Trigonal MgCd4S2Te3 from first principles

The starting structure is that of CdTe (F-43m), with 1/5 of the Cd replaced by Mg and 2/5 of the Te replaced by S in one ordered arrangement.

How was it computed?
The geometry is from r2SCAN (VASP, 450 eV cutoff) under symmetry constraints. Single-point runs followed with the hybrid HSE06 (VASP). Values from PBEsol (VASP) follow a separate relaxation.

Computing times, on virtual CPUs of a shared AMD EPYC server
Method | k-points | One run
r2SCAN (VASP) | 7×7×7 | 4.5 min on 8 CPUs
PBEsol (VASP) | 7×7×7 | 4.3 min on 2 CPUs
HSE06 (VASP) | 4×4×4 | 20 min on 16 CPUs
One run is the wall time to compute the 10-atom cell from scratch, at fixed geometry with those k-points, plus any analysis of its bands, orbitals and charges, which differs between methods.

Spin-orbit coupling is left out of the properties listed below, though the crystal holds Te. The formation energy's elemental references include the S8 molecule.

Where are the atoms?
Trigonal, R3m (No. 160, hexagonal axes), with a = 4.429 Å, c = 54.202 Å
Mg 3a (0, 0, 0.1971)
S 3a (0, 0, 0.9475), 3a (0, 0, 0.1522)
Cd 3a (0, 0, 0.9944), 3a (0, 0, 0.6014), 3a (0, 0, 0.8060), 3a (0, 0, 0.4001)
Te 3a (0, 0, 0.5492), 3a (0, 0, 0.7539), 3a (0, 0, 0.3482)

Mg has 1 S at 2.43 and 3 Te at 2.75 Å.

What does the calculation predict?
Property | r2SCAN | HSE06 | PBEsol
Band gap (eV) | 0.56 | 0.97 | 0.07
Formation energy (eV/atom) | −0.728 | n/a | −0.537
Volume per atom (Å³) | 30.70 | n/a | 29.95
Harmonic-mean electron mass (m_e) | 0.127 | n/a | n/a
Harmonic-mean hole mass (m_e) | 0.29 | n/a | n/a

In r2SCAN the gap is direct; the valence edge is mainly Te p; the conduction edge is mainly Cd s.

What is known of its stability?
At 0 K, PBEsol finds no imaginary vibration at the zone centre.